Crystal record: Ba5As2 (C2/c)

The starting structure is a calculated one from the Alexandria database (agm005531965).

We optimised the atoms and lattice with plane-wave r2SCAN in our DFT code, keeping the symmetry. For comparison we relaxed it with PBEsol (our DFT code), the machine-learned potential SevenNet-l3i5 and the hybrid HSE06 (our DFT code).

Computing times, on virtual CPUs of a shared AMD EPYC server
Method | k-points | One run
r2SCAN (our DFT code) | 5×5×4 | 2 min on 2 CPUs
r2SCAN (GPAW) | 5×5×4 | not given
PBEsol (our DFT code) | 5×5×4 | 1.7 min on 2 CPUs
r2SCAN+D3(BJ) (our DFT code) | 5×5×4 | 81 s on 2 CPUs
HSE06 (our DFT code) | 5×5×4 | 94 s on 16 CPUs
SevenNet-l3i5 | n/a | under 1 s on 1 CPU
One run is the wall time to compute the 14-atom cell from scratch, at fixed geometry with those k-points, plus any analysis of its bands, orbitals and charges, which differs between methods.

HSE06 tends to make a metal's bands too wide and its moments too large, so a GGA is often nearer to measurement. The density of states is a broadened average over interpolated bands, and can be 20% or more from the value at the Fermi level itself.

The crystal is monoclinic (C2/c). Its primitive cell in POSCAR format:
Ba5As2
1.0
8.9054 -3.8623 0.0134
8.9054 3.8623 0.0134
-1.0667 0 8.7187
As Ba
4 10
Direct
0.9075 0.3078 0.586
0.0925 0.6922 0.414
0.6922 0.0925 0.914
0.3078 0.9075 0.086
0.9205 0.0795 0.25
0.0795 0.9205 0.75
0.6828 0.4914 0.9155
0.3172 0.5086 0.0845
0.5086 0.3172 0.5845
0.4914 0.6828 0.4155
0.138 0.2952 0.316
0.862 0.7048 0.684
0.7048 0.862 0.184
0.2952 0.138 0.816

Property | r2SCAN | PBEsol | SevenNet-l3i5 | HSE06
Formation energy (eV/atom) | −0.905 | −0.756 | −0.849 | −0.835
Bulk modulus (GPa) | n/a | 20 | 15 | n/a
Density of states within 0.4 eV of E_F (states/eV per atom) | 0.84 | 0.98 | n/a | 0.71
Shear modulus (GPa) | n/a | 11 | 10 | n/a

At 0 K, PBEsol finds no imaginary vibration at the zone centre.